Computed properties of Ba2Au (Fm-3m)

The starting structure is a calculated one from the Open Quantum Materials Database.

r2SCAN: meta-GGA DFT (our DFT code), gave the structure
HSE06: hybrid DFT (our DFT code), relaxed for itself

Computing times, on virtual CPUs of a shared AMD EPYC server
Method | k-points | One run
r2SCAN (our DFT code) | 9×9×9 | 26 s on 1 CPU
r2SCAN (VASP) | 9×9×9 | not given
r2SCAN+SOC (our DFT code) | 9×9×9 | 35 s on 1 CPU
OFR2 (VASP) | 9×9×9 | not given
HSE06 (our DFT code) | 7×7×7 | 22 s on 4 CPUs
One run is the wall time to compute the 3-atom cell from scratch, at fixed geometry with those k-points, plus any analysis of its bands, orbitals and charges, which differs between methods.

The plasma energy is the unscreened one, from the bands' slopes on the Fermi surface, which was sampled on a fine grid of its own, and not on the k-mesh. It is not the plasmon's energy, which is shifted by transitions between bands. Among metals that have been measured, Drude fits to optical data mostly come within 10% of such values for simple and noble metals. They are up to about 40% lower for transition metals and their compounds, and lower still for strongly correlated ones. Spin-orbit coupling can matter with Au: in tests on metals with 5d elements, it lowered the plasma energy by 5% typically and 17% at most. The product ρλ of resistivity and mean free path follows from the Fermi surface alone, which was sampled on a fine grid of its own, and not on the k-mesh. It assumes one mean free path λ for all electrons, and gives neither ρ nor λ by itself. The smaller it is, the less resistivity a thin film's or wire's surfaces add. As a guide to real films it is rough: among metals that have been measured, fits to resistivity against thickness match it for some, and are larger for most, at times tenfold. Spin-orbit coupling can matter with Au: in tests on W and Pt, it raised ρλ by 10 to 25%. HSE06 tends to make a metal's bands too wide and its moments too large, so a GGA is often nearer to measurement.

Property | Method and value
Formation energy (eV/atom) | r2SCAN gives −0.526, HSE06 gives −0.432
Volume per atom (Å³) | r2SCAN gives 41.56, HSE06 gives 43.03
Drude plasma energy (mean over directions), in eV | r2SCAN gives 3.80
Resistivity times mean free path, ρλ (mean over directions), in 10⁻¹⁶ Ω m² | r2SCAN gives 15.6

It has no band gap in r2SCAN. It has none in HSE06 either. Local-orbital PBEsol in the program SIESTA disagrees on the volume per atom, giving 37.84 Å³. LDA in the program GPAW disagrees on the volume per atom, giving 38.20 Å³.

At 0 K, PBEsol in our DFT code finds an imaginary vibration in a supercell of 24 atoms, which may only come from too few k-points.

data_Ba2Au
_symmetry_space_group_name_H-M 'Fm-3m'
_symmetry_Int_Tables_number 225
_cell_length_a 7.93
_cell_length_b 7.93
_cell_length_c 7.93
_cell_angle_alpha 90
_cell_angle_beta 90
_cell_angle_gamma 90
loop_
_atom_site_label
_atom_site_fract_x
_atom_site_fract_y
_atom_site_fract_z
Ba1 0.25 0.25 0.25
Au1 0 0 0